Computed properties of AgCuNiSn (Ama2)

The starting structure is that of Cu3Sn (P6_3/mmc), with 1/3 of the Cu replaced by Ag and 1/3 of the Cu replaced by Ni in one ordered arrangement.

How was it computed?
The geometry is from r2SCAN (our DFT code, 500 eV cutoff) under symmetry constraints. Single-point runs followed with the hybrid HSE06 (our DFT code). Values from PBEsol (our DFT code) and the machine-learned potential SevenNet-l3i5 follow a separate relaxation.

Computing times, on virtual CPUs of a shared AMD EPYC server
Method | k-points | One run
r2SCAN (our DFT code) | 9×8×8 | 2.7 min on 1 CPU
r2SCAN (VASP) | 9×8×8 | not given
PBEsol (our DFT code) | 9×8×8 | 1.8 min on 1 CPU
TASK (VASP) | 9×8×8 | not given
r2SCAN+rVV10 (our DFT code) | 9×8×8 | 98 s on 1 CPU
HSE06 (our DFT code) | 9×8×8 | 2.6 min on 12 CPUs
HSEsol (our DFT code) | 9×8×8 | 4.9 min on 12 CPUs
SevenNet-l3i5 | n/a | under 1 s on 1 CPU
One run is the wall time to compute the 8-atom cell from scratch, at fixed geometry with those k-points, plus any analysis of its bands, orbitals and charges, which differs between methods.

The properties listed below are for a state with no moment on Ni. HSE06 tends to make a metal's bands too wide and its moments too large, so a GGA is often nearer to measurement. The density of states is a broadened average over interpolated bands, and can be 20% or more from the value at the Fermi level itself.

What does the calculation predict?
Property | r2SCAN | HSE06 | PBEsol | SevenNet-l3i5
Formation energy (eV/atom) | 0.056 | n/a | −0.025 | −0.018
Volume per atom (Å³) | 15.05 | n/a | 14.75 | 15.60
Bulk modulus (GPa) | n/a | n/a | 133 | 105
Density of states at E_F (states/eV per atom) | 0.38 | 0.28 | 0.40 | n/a
Shear modulus (GPa) | n/a | n/a | 32 | 21
Debye temperature from elasticity (K) | n/a | n/a | 247 | 204
Highest phonon at Γ (cm⁻¹) | n/a | n/a | 222 | 218

It has no band gap in r2SCAN. It has none in HSE06 or HSEsol either.

What is known of its stability?
At 0 K, PBEsol finds no imaginary vibration at the zone centre. In r2SCAN it is unstable against its elements.

Where are the atoms?
The crystal is orthorhombic (Ama2). Its primitive cell in POSCAR format:
AgCuNiSn
1.0
4.3575 0 0
0 4.4762 3.0869
0 -4.4762 3.0869
Ni Cu Ag Sn
2 2 2 2
Direct
0.25 0.1864 0.3917
0.75 0.3917 0.1864
0.25 0.6193 0.8153
0.75 0.8153 0.6193
0.75 0.8843 0.1193
0.25 0.1193 0.8843
0.25 0.6578 0.3258
0.75 0.3258 0.6578